Cs2KAc3Te6 (C2/m)

Cs2KAc3Te6 was modelled from CsAcTe2 (R-3m) by replacing 33.3% of the Cs by K in an ordered pattern.

Structure relaxed by r2SCAN in our DFT code. Relaxed separately: the hybrid HSE06 (VASP) and PBEsol (our DFT code).

Computing times, on virtual CPUs of a shared AMD EPYC server
Method | k-points | One run
r2SCAN (our DFT code) | 3×3×3 | 75 s on 2 CPUs
PBEsol (our DFT code) | 3×3×3 | 68 s on 2 CPUs
r2SCAN+D3(BJ)-ATM (our DFT code) | 3×3×3 | 50 s on 2 CPUs
HSE06 (VASP) | 2×2×2 | not given
HISS+SOC (our DFT code) | 2×2×2 | 6.7 min on 16 CPUs
One run is the wall time to compute the 12-atom cell from scratch, at fixed geometry with those k-points, plus any analysis of its bands, orbitals and charges, which differs between methods. Semilocal runs correct the energies, forces and stresses of HSE06 (VASP) and HISS+SOC (our DFT code) for a coarse k-mesh, and a single run's time leaves them out.

Spin-orbit coupling is left out of the properties listed below, though the crystal holds Ac and Te. The HSE06 k-mesh is coarse, which can put its gap about 0.05 eV off.

The crystal is monoclinic (C2/m). Its primitive cell in fractional coordinates:
a, b, c = 8.48, 8.479, 9.191 Å; α, β, γ = 81.15°, 107.91°, 120°
Te 0.9029 0.3285 0.7085
Te 0.2311 0 0.708
Te 0.5743 0.6715 0.7085
Te 0.7689 0 0.292
Te 0.0971 0.6715 0.2915
Te 0.4257 0.3285 0.2915
K 0 0 0
Cs 0.3337 0.6673 0
Cs 0.6663 0.3327 0
Ac 0.5 0 0.5
Ac 0.8327 0.6653 0.5
Ac 0.1673 0.3347 0.5

Property | Method and value
Band gap (eV) | r2SCAN gives 2.25, HSE06 gives 2.58, PBEsol gives 1.74
Formation energy (eV/atom) | r2SCAN gives −1.784, HSE06 gives −1.718, PBEsol gives −1.457
Volume per atom (Å³) | r2SCAN gives 45.37, HSE06 gives 45.12, PBEsol gives 43.23
Mean static permittivity | r2SCAN gives 11.3, PBEsol gives 12.5
Bulk modulus (GPa) | PBEsol gives 25

In r2SCAN the gap is indirect; the valence edge is mainly Te p; the conduction edge is mainly Ac d.

At 0 K, r2SCAN finds no imaginary vibration at the zone centre. Its r2SCAN energy of mixing from CsAcTe2 and KAcTe2 in the R-3m structure is +10 meV/atom.